Orthorhombic Cs7CrAs4 from first principles

The starting structure is that of Rb7NbAs4 (Pmn21), with Nb replaced by Cr, and Rb replaced by Cs.

VASP relaxed the atoms and the lattice in PBE, with PBE PAW potentials (Cr_pv, As, Cs_sv), a 520 eV cutoff, Gaussian smearing of 0.1 eV and 3×2×3 k-points along the computed cell's own vectors. The spins are collinear and spin–orbit coupling is left out, so no moment has an orbital part. An atom's moment is the part within a sphere round it, so the atoms' moments needn't add up to the cell's.

Computing times, on virtual CPUs of a shared server
Method | k-points | Work | Runs | Total CPU time
PBE (VASP) | 3×2×3 | 1 cell of 24 atoms, relaxed | 3 | 4.9 h
A total includes any relaxation, mostly from another method's geometry, and further runs for band edges, spin states, other properties or references, whose cells and meshes can differ.

The atoms moved far, or the cell changed much in shape, as it relaxed. So its bonds may not be those of the starting structure. The PBE formation energy is against the pure elements, each relaxed by the same method, and has no fitted corrections. In a test on known compounds, such values lay typically 0.05 eV per atom from measured enthalpies, and over 0.18 in one case of ten. It doesn't show whether the crystal is stable against other compounds.

The crystal is orthorhombic, Pmn21 (No. 31), with a = 10.967 Å, b = 13.024 Å, c = 8.892 Å. These and the sites are of the conventional cell, and the computed one has 24 atoms.

Element | Site | Position | Spin moment in PBE (μB)
Cr | 2a | 0, 0.6203, 0.9822 | 0.00
As | 2a | 0, 0.6284, 0.7187 | 0.00
As | 2a | 0, 0.4503, 0.0664 | 0.00
As | 4b | 0.1718, 0.7048, 0.0696 | 0.00
Cs | 2a | 0, 0.9094, 0.9034 | 0.00
Cs | 4b | 0.2073, 0.2471, 0.2116 | 0.00
Cs | 2a | 0, 0.8192, 0.3593 | 0.00
Cs | 4b | 0.1974, 0.5285, 0.3847 | 0.00
Cs | 2a | 0, 0.3343, 0.6993 | 0.00

Net spin moment of the 24-atom cell: PBE gives 0.00 μB
Formation energy: PBE gives −0.296 eV/atom
Volume: PBE gives 52.92 Å³ per atom

In PBE the state given has no atom with a moment of 0.1 μB or more, and a gap at the computed k-points. Its spins started with sizes of 3 μB on Cr. The crystal was first relaxed from a start with parallel spins, and one other pattern of signs was then tried at that geometry. That ended with much the same moments as the first. An order that wasn't tried may lie lower. The relaxation kept the symmetry of the atoms and their starting spins. Any distortions of under 0.02 Å were then averaged out.